Relaxed structures: MnAl12

In MnAl12, one Mn atom in 4 was replaced by Li, Si or W. All runs used one cell of 52 atoms, in which the atoms and the lattice relaxed.

Li substituting for Mn in MnAl12 (Im-3), 1 in 4, relaxed in r2SCAN:
{"group": "Fm-3", "cell": {"a": 14.897}, "sites": [["Al", "48h", 0, 0.0926, 0.3491], ["Al", "48h", 0, 0.0943, 0.1574], ["Al", "96i", 0.0981, 0.2492, 0.3428], ["Li", "4a", 0, 0, 0], ["Mn", "4b", 0, 0, 0.5], ["Mn", "8c", 0.25, 0.25, 0.25]]}

Li substituting for Mn in MnAl12 (Im-3), 1 in 4, relaxed in PBEsol:
{"group": "Fm-3", "cell": {"a": 14.915}, "sites": [["Al", "48h", 0, 0.0923, 0.3488], ["Al", "48h", 0, 0.0938, 0.1579], ["Al", "96i", 0.0977, 0.2492, 0.3425], ["Li", "4a", 0, 0, 0], ["Mn", "4b", 0, 0, 0.5], ["Mn", "8c", 0.25, 0.25, 0.25]]}

Si substituting for Mn in MnAl12 (Im-3), 1 in 4, relaxed in r2SCAN:
{"group": "Fm-3", "cell": {"a": 14.895}, "sites": [["Al", "48h", 0, 0.0921, 0.3491], ["Al", "48h", 0, 0.0946, 0.1585], ["Al", "96i", 0.0978, 0.249, 0.3425], ["Mn", "4b", 0, 0, 0.5], ["Mn", "8c", 0.25, 0.25, 0.25], ["Si", "4a", 0, 0, 0]]}

Si substituting for Mn in MnAl12 (Im-3), 1 in 4, relaxed in PBEsol:
{"group": "Fm-3", "cell": {"a": 14.92}, "sites": [["Al", "48h", 0, 0.092, 0.3489], ["Al", "48h", 0, 0.0943, 0.1591], ["Al", "96i", 0.0976, 0.249, 0.3423], ["Mn", "4b", 0, 0, 0.5], ["Mn", "8c", 0.25, 0.25, 0.25], ["Si", "4a", 0, 0, 0]]}

W substituting for Mn in MnAl12 (Im-3), 1 in 4, relaxed in r2SCAN:
{"group": "Fm-3", "cell": {"a": 14.896}, "sites": [["Al", "48h", 0, 0.0924, 0.3477], ["Al", "48h", 0, 0.0948, 0.1547], ["Al", "96i", 0.0989, 0.2496, 0.3426], ["Mn", "4b", 0, 0, 0.5], ["Mn", "8c", 0.25, 0.25, 0.25], ["W", "4a", 0, 0, 0]]}

W substituting for Mn in MnAl12 (Im-3), 1 in 4, relaxed in PBEsol:
{"group": "Fm-3", "cell": {"a": 14.906}, "sites": [["Al", "48h", 0, 0.0922, 0.3474], ["Al", "48h", 0, 0.0943, 0.1551], ["Al", "96i", 0.0985, 0.2497, 0.3423], ["Mn", "4b", 0, 0, 0.5], ["Mn", "8c", 0.25, 0.25, 0.25], ["W", "4a", 0, 0, 0]]}
